Relaxed structures: MgWO4

In MgWO4, every Mg atom was replaced by Ca or Sr. Each began in the structure of MgWO4, and the atoms and the lattice relaxed within its symmetry.

MgWO4 (P2/c), relaxed in LDA (VASP):
{"group": "P2/c", "cell": {"a": 4.64, "b": 5.624, "c": 4.89, "beta": 90.38}, "sites": [["Mg", "2e", 0, 0.1692, 0.75], ["O", "4g", 0.2399, 0.1201, 0.0987], ["O", "4g", 0.2824, 0.3932, 0.5675], ["W", "2f", 0.5, 0.3182, 0.25]]}
